Relaxed structures: Pb

The outermost plane of Pb on both faces of a (001) film of Pb was replaced by Ge, Sb or Bi. The film has 3 atoms in its cell. They relaxed, at the in-plane lattice that an earlier step gave it.

A (001) film of Pb, about 7 Å thick, relaxed in PBEsol (VASP):
3
Lattice="3.4883 0 0 0 3.4883 0 0 0 17.9219" pbc="T T F"
Pb 1.744 1.744 6.543
Pb 0 0 8.961
Pb 1.744 1.744 11.379

A (001) film of Pb, about 7 Å thick, relaxed in BLYP (Quantum ESPRESSO):
3
Lattice="3.4883 0 0 0 3.4883 0 0 0 17.9219" pbc="T T F"
Pb 1.744 1.744 6.293
Pb 0 0 8.961
Pb 1.744 1.744 11.629

A (001) film of Pb, about 7 Å thick, relaxed in r2SCAN (GPAW):
3
Lattice="3.4883 0 0 0 3.4883 0 0 0 17.9219" pbc="T T F"
Pb 1.744 1.744 6.502
Pb 0 0 8.961
Pb 1.744 1.744 11.42

A (001) film of Pb, about 7 Å thick, with Ge for the outermost Pb, relaxed in PBEsol (VASP):
3
Lattice="3.4883 0 0 0 3.4883 0 0 0 17.8335" pbc="T T F"
Ge 1.744 1.744 7.283
Pb 0 0 8.917
Ge 1.744 1.744 10.55

A (001) film of Pb, about 7 Å thick, with Ge for the outermost Pb, relaxed in BLYP (Quantum ESPRESSO):
3
Lattice="3.4883 0 0 0 3.4883 0 0 0 17.8335" pbc="T T F"
Ge 1.744 1.744 6.842
Pb 0 0 8.917
Ge 1.744 1.744 10.991

A (001) film of Pb, about 7 Å thick, with Ge for the outermost Pb, relaxed in r2SCAN (GPAW):
3
Lattice="3.4883 0 0 0 3.4883 0 0 0 17.8335" pbc="T T F"
Ge 1.744 1.744 7.28
Pb 0 0 8.917
Ge 1.744 1.744 10.554

A (001) film of Pb, about 7 Å thick, with Sb for the outermost Pb, relaxed in PBEsol (VASP):
3
Lattice="3.4883 0 0 0 3.4883 0 0 0 17.8335" pbc="T T F"
Sb 1.744 1.744 6.633
Pb 0 0 8.917
Sb 1.744 1.744 11.201

A (001) film of Pb, about 7 Å thick, with Sb for the outermost Pb, relaxed in BLYP (Quantum ESPRESSO):
3
Lattice="3.4883 0 0 0 3.4883 0 0 0 17.8335" pbc="T T F"
Sb 1.744 1.744 6.347
Pb 0 0 8.917
Sb 1.744 1.744 11.487

A (001) film of Pb, about 7 Å thick, with Sb for the outermost Pb, relaxed in r2SCAN (GPAW):
3
Lattice="3.4883 0 0 0 3.4883 0 0 0 17.8335" pbc="T T F"
Sb 1.744 1.744 6.568
Pb 0 0 8.917
Sb 1.744 1.744 11.266

A (001) film of Pb, about 7 Å thick, with Bi for the outermost Pb, relaxed in PBEsol (VASP):
3
Lattice="3.4883 0 0 0 3.4883 0 0 0 17.8335" pbc="T T F"
Bi 1.744 1.744 6.53
Pb 0 0 8.917
Bi 1.744 1.744 11.303

A (001) film of Pb, about 7 Å thick, with Bi for the outermost Pb, relaxed in BLYP (Quantum ESPRESSO):
3
Lattice="3.4883 0 0 0 3.4883 0 0 0 17.8335" pbc="T T F"
Bi 1.744 1.744 6.18
Pb 0 0 8.917
Bi 1.744 1.744 11.654

A (001) film of Pb, about 7 Å thick, with Bi for the outermost Pb, relaxed in r2SCAN (GPAW):
3
Lattice="3.4883 0 0 0 3.4883 0 0 0 17.8335" pbc="T T F"
Bi 1.744 1.744 6.419
Pb 0 0 8.917
Bi 1.744 1.744 11.414
